Relaxed structures: Ni2In3

Hydrostatic pressure was applied to Ni2In3. The atoms and the lattice relaxed at each pressure.

Ni2In3 (P-3m1), at 3 GPa, relaxed in PBEsol (VASP):
{"group": "P-3m1", "cell": {"a": 4.318, "c": 5.234}, "sites": [["In", "1a", 0, 0, 0], ["In", "2d", "1/3", "2/3", 0.6458], ["Ni", "2d", "1/3", "2/3", 0.1416]]}

Ni2In3 (P-3m1), at 3 GPa, relaxed in LDA (CP2K):
{"group": "P-3m1", "cell": {"a": 4.283, "c": 5.189}, "sites": [["In", "1a", 0, 0, 0], ["In", "2d", "1/3", "2/3", 0.6449], ["Ni", "2d", "1/3", "2/3", 0.141]]}

Ni2In3 (P-3m1), at 6 GPa, relaxed in PBEsol (VASP):
{"group": "P-3m1", "cell": {"a": 4.283, "c": 5.199}, "sites": [["In", "1a", 0, 0, 0], ["In", "2d", "1/3", "2/3", 0.6455], ["Ni", "2d", "1/3", "2/3", 0.1421]]}

Ni2In3 (P-3m1), at 6 GPa, relaxed in LDA (CP2K):
{"group": "P-3m1", "cell": {"a": 4.252, "c": 5.158}, "sites": [["In", "1a", 0, 0, 0], ["In", "2d", "1/3", "2/3", 0.6447], ["Ni", "2d", "1/3", "2/3", 0.1415]]}

Ni2In3 (P-3m1), at 9 GPa, relaxed in PBEsol (VASP):
{"group": "P-3m1", "cell": {"a": 4.253, "c": 5.168}, "sites": [["In", "1a", 0, 0, 0], ["In", "2d", "1/3", "2/3", 0.6452], ["Ni", "2d", "1/3", "2/3", 0.1425]]}

Ni2In3 (P-3m1), at 9 GPa, relaxed in LDA (CP2K):
{"group": "P-3m1", "cell": {"a": 4.224, "c": 5.13}, "sites": [["In", "1a", 0, 0, 0], ["In", "2d", "1/3", "2/3", 0.6445], ["Ni", "2d", "1/3", "2/3", 0.1419]]}
